Relaxed structures: BaTiAs2O8

In BaTiAs2O8, one As atom in 8 was replaced by Si or Ge. All runs used one cell of 48 atoms, in which the atoms and the lattice relaxed.

Si substituting for As in BaTiAs2O8 (C2/m), 1 in 8, spin-polarized, relaxed in HSE06:
48
Lattice="0.4306 5.4305 -7.7798 0.4306 -5.4305 -7.7798 -8.5268 -5.4305 -0.0138" pbc="T T T"
O -7.525 -6.786 -13.184
O -7.525 -4.075 -13.184
O -3.375 -4.058 -13.034
O -3.332 -1.372 -13.036
O -1.122 0 -12.151
O -5.475 -2.672 -12.072
Ti -7.768 -5.43 -11.749
Ti -3.649 -2.713 -11.608
O -6.005 -5.43 -11.309
O -1.796 -2.709 -11.225
O 0.421 -1.348 -10.328
O 0.421 1.348 -10.328
Si -4.826 -5.43 -10.224
O -3.975 -4.063 -10.248
O -3.922 -1.362 -10.217
As -0.58 -2.685 -10.079
As -0.58 2.685 -10.079
As -4.919 0 -10.034
O -5.461 -5.43 -8.661
O -1.104 -2.623 -8.505
O -5.507 0 -8.491
O -1.104 2.623 -8.505
Ba 0.359 -5.43 -7.801
Ba 0.299 0 -7.799
Ba -3.742 -2.69 -7.741
Ba -3.742 2.69 -7.741
O -6.416 -7.969 -7.069
O -2.311 -5.43 -7.075
O -6.416 -2.892 -7.069
O -2.298 0 -7.021
As -7.025 -8.093 -5.536
As -2.794 -5.43 -5.483
As -7.025 -2.768 -5.536
As -2.839 0 -5.453
O -8.073 -6.777 -5.3
O -8.073 -4.084 -5.3
O -3.762 -4.058 -5.256
O -3.806 -1.372 -5.254
O -5.906 -2.758 -4.293
O -1.653 0 -4.274
Ti 0.198 0 -3.89
Ti -4.08 -2.718 -3.828
O -6.487 -5.43 -3.484
O -2.226 -2.721 -3.445
O -4.406 -1.368 -2.468
O -0.08 -1.341 -2.474
O -0.08 1.341 -2.474
O -4.353 -4.069 -2.437

Si substituting for As in BaTiAs2O8 (C2/m), 1 in 8, spin-polarized, relaxed in PBEsol:
48
Lattice="0.4637 5.4343 -7.7228 0.4637 -5.4343 -7.7228 -8.4094 -5.4343 0.0289" pbc="T T T"
O -7.468 -6.771 -13.02
O -7.468 -4.098 -13.02
O -3.298 -4.052 -12.997
O -3.299 -1.375 -12.952
O -5.388 -2.711 -11.903
O -1.135 0 -11.907
Ti -7.622 -5.434 -11.561
Ti -3.531 -2.738 -11.53
O -1.654 -2.723 -11.231
O -5.864 -5.434 -11.14
O -3.771 -4.089 -10.182
O 0.485 -1.348 -10.162
O 0.485 1.348 -10.162
O -3.75 -1.386 -10.11
Si -4.693 -5.434 -10.007
As -0.511 -2.718 -9.982
As -0.511 2.718 -9.982
As -4.753 0 -9.948
O -5.248 -5.434 -8.482
O -1.094 -2.767 -8.419
O -5.385 0 -8.407
O -1.094 2.767 -8.419
Ba -3.712 -8.043 -7.699
Ba -7.87 -5.434 -7.708
Ba 0.386 -5.434 -7.748
Ba -3.712 -2.826 -7.699
O -6.352 -8.057 -7.008
O -2.218 -5.434 -6.99
O -6.352 -2.811 -7.008
O -2.144 0 -7.003
As -6.962 -8.132 -5.453
As -6.962 -2.737 -5.453
As -2.762 0 -5.455
As -2.757 -5.434 -5.402
O -7.986 -6.774 -5.263
O -7.986 -4.095 -5.263
O -3.761 -1.382 -5.274
O -3.763 -4.059 -5.229
O -5.851 -2.724 -4.18
O -1.645 0 -4.181
Ti 0.224 0 -3.867
Ti -3.995 -2.696 -3.808
O -6.31 -5.434 -3.518
O -2.117 -2.711 -3.508
O -4.235 -1.346 -2.459
O 0.025 -1.338 -2.454
O 0.025 1.338 -2.454
O -4.214 -4.049 -2.388

Si substituting for As in BaTiAs2O8 (C2/m), 1 in 8, spin-polarized, relaxed in r2SCAN:
48
Lattice="0.4885 5.4439 -7.7652 0.4885 -5.4439 -7.7652 -8.4073 -5.4439 0.0562" pbc="T T T"
O -7.401 -6.801 -13.083
O -7.401 -4.087 -13.083
O -3.28 -4.071 -13.002
O -3.245 -1.372 -12.999
O -5.354 -2.689 -11.951
O -1.077 0 -12.013
Ti -7.567 -5.444 -11.636
Ti -3.498 -2.718 -11.569
O -5.784 -5.444 -11.261
O -1.623 -2.726 -11.253
O 0.553 -1.355 -10.27
O 0.553 1.355 -10.27
O -3.767 -4.081 -10.184
O -3.713 -1.368 -10.157
Si -4.637 -5.444 -10.133
As -0.451 -2.702 -10.051
As -0.451 2.702 -10.051
As -4.714 0 -9.983
O -5.267 -5.444 -8.597
O -1.011 -2.669 -8.485
O -1.011 2.669 -8.485
O -5.315 0 -8.44
Ba 0.431 -5.444 -7.788
Ba 0.415 0 -7.787
Ba -3.642 -2.716 -7.701
Ba -3.642 2.716 -7.701
O -6.319 -8.032 -6.997
O -2.221 -5.444 -7.014
O -6.319 -2.855 -6.997
O -2.213 0 -6.985
As -6.939 -8.126 -5.458
As -6.939 -2.762 -5.458
As -2.744 -5.444 -5.432
As -2.787 0 -5.425
O -7.977 -6.792 -5.246
O -7.977 -4.096 -5.246
O -3.733 -4.072 -5.233
O -3.768 -1.373 -5.236
O -5.843 -2.755 -4.186
O -1.645 0 -4.194
Ti 0.23 0 -3.885
Ti -3.987 -2.726 -3.804
O -6.308 -5.444 -3.484
O -2.111 -2.718 -3.488
O 0.016 -1.346 -2.462
O 0.016 1.346 -2.462
O -4.201 -4.076 -2.392
O -4.255 -1.363 -2.418

Ge substituting for As in BaTiAs2O8 (C2/m), 1 in 8, spin-polarized, relaxed in HSE06:
48
Lattice="0.4295 5.4565 -7.7703 0.4295 -5.4565 -7.7703 -8.5485 -5.4565 -0.0165" pbc="T T T"
O -7.567 -6.836 -13.183
O -7.567 -4.077 -13.183
O -3.399 -4.088 -12.981
O -3.348 -1.376 -13.036
O -1.14 0 -12.166
O -5.488 -2.692 -12.051
Ti -7.819 -5.456 -11.766
Ti -3.652 -2.703 -11.587
O -6.049 -5.456 -11.394
O -1.785 -2.696 -11.244
O 0.423 -1.35 -10.329
O 0.423 1.35 -10.329
Ge -4.835 -5.456 -10.188
O -3.919 -3.991 -10.17
O -3.923 -1.348 -10.21
As -0.58 -2.689 -10.084
As -0.58 2.689 -10.084
As -4.93 0 -10.021
O -5.566 -5.456 -8.519
O -1.109 -2.606 -8.512
O -5.514 0 -8.477
O -1.109 2.606 -8.512
Ba 0.355 -5.456 -7.8
Ba 0.229 0 -7.796
Ba -3.743 -2.648 -7.717
Ba -3.743 2.648 -7.717
O -6.416 -8.031 -7.06
O -2.326 -5.456 -7.093
O -6.416 -2.882 -7.06
O -2.356 0 -7.006
As -7.037 -8.137 -5.53
As -2.818 -5.456 -5.505
As -7.037 -2.776 -5.53
As -2.863 0 -5.423
O -8.073 -6.805 -5.3
O -8.073 -4.108 -5.3
O -3.778 -4.08 -5.266
O -3.828 -1.369 -5.211
O -5.918 -2.765 -4.281
O -1.647 0 -4.279
Ti 0.207 0 -3.893
Ti -4.081 -2.753 -3.817
O -6.508 -5.456 -3.47
O -2.215 -2.76 -3.474
O -0.09 -1.352 -2.479
O -0.09 1.352 -2.479
O -4.353 -4.108 -2.44
O -4.348 -1.466 -2.4

Ge substituting for As in BaTiAs2O8 (C2/m), 1 in 8, spin-polarized, relaxed in PBEsol:
48
Lattice="0.4623 5.4591 -7.715 0.4623 -5.4591 -7.715 -8.4219 -5.4591 0.0266" pbc="T T T"
Ba -3.218 -2.706 -15.375
O -7.497 -6.821 -13.038
O -7.497 -4.098 -13.038
O -3.323 -4.075 -12.943
O -3.313 -1.384 -12.943
O -5.402 -2.727 -11.874
O -1.143 0 -11.939
Ti -7.656 -5.459 -11.594
Ti -3.536 -2.741 -11.493
O -5.879 -5.459 -11.267
O -1.644 -2.707 -11.242
O 0.508 -1.35 -10.187
O 0.508 1.35 -10.187
O -3.713 -4.02 -10.098
O -3.755 -1.373 -10.093
Ge -4.725 -5.459 -9.959
As -0.5 -2.714 -9.996
As -0.5 2.714 -9.996
As -4.765 0 -9.935
O -1.066 -2.716 -8.423
O -5.406 0 -8.395
O -1.066 2.716 -8.423
O -5.376 -5.459 -8.339
Ba 0.371 -5.459 -7.753
Ba -3.68 -2.753 -7.66
Ba 0.424 0 -7.745
O -6.327 -8.125 -6.998
O -2.241 -5.459 -7.009
O -6.327 -2.793 -6.998
O -2.229 0 -6.996
As -6.958 -8.172 -5.449
As -2.789 -5.459 -5.424
As -6.958 -2.746 -5.449
As -2.8 0 -5.427
O -7.974 -6.802 -5.274
O -7.974 -4.116 -5.274
O -3.775 -4.075 -5.228
O -3.785 -1.384 -5.228
O -5.864 -2.732 -4.159
O -1.636 0 -4.198
Ti 0.231 0 -3.876
Ti -3.998 -2.718 -3.778
O -6.325 -5.459 -3.51
O -2.106 -2.752 -3.527
O 0.012 -1.346 -2.464
O 0.012 1.346 -2.464
O -4.217 -4.086 -2.378
O -4.175 -1.439 -2.383

Ge substituting for As in BaTiAs2O8 (C2/m), 1 in 8, spin-polarized, relaxed in r2SCAN:
48
Lattice="0.4831 5.4699 -7.7516 0.4831 -5.4699 -7.7516 -8.4327 -5.4699 0.0489" pbc="T T T"
O -7.444 -6.852 -13.09
O -7.444 -4.088 -13.09
O -3.269 -1.378 -12.99
O -3.306 -4.098 -12.944
O -1.094 0 -12.039
O -5.374 -2.705 -11.933
Ti -7.628 -5.47 -11.658
Ti -3.512 -2.715 -11.535
O -5.833 -5.47 -11.36
O -1.623 -2.712 -11.261
O 0.554 -1.356 -10.275
O 0.554 1.356 -10.275
Ge -4.662 -5.47 -10.102
O -3.726 -4.007 -10.103
As -0.456 -2.702 -10.053
O -3.727 -1.355 -10.142
As -0.456 2.702 -10.053
As -4.738 0 -9.964
O -5.383 -5.47 -8.451
O -1.016 -2.641 -8.486
O -1.016 2.641 -8.486
O -5.341 0 -8.42
Ba 0.413 -5.47 -7.785
Ba 0.327 0 -7.779
Ba -3.641 -2.673 -7.669
Ba -3.641 2.673 -7.669
O -6.323 -8.076 -6.994
O -2.251 -5.47 -7.037
O -6.323 -2.864 -6.994
O -2.262 0 -6.959
As -6.953 -8.165 -5.458
As -2.777 -5.47 -5.455
As -6.953 -2.775 -5.458
As -2.811 0 -5.387
O -7.985 -6.821 -5.246
O -7.985 -4.119 -5.246
O -3.752 -4.092 -5.238
O -3.789 -1.372 -5.192
O -5.857 -2.764 -4.182
O -1.644 0 -4.184
Ti 0.236 0 -3.883
Ti -3.995 -2.755 -3.783
O -6.336 -5.47 -3.47
O -2.106 -2.758 -3.51
O 0.002 -1.359 -2.463
O 0.002 1.359 -2.463
O -4.21 -4.115 -2.39
O -4.21 -1.463 -2.351
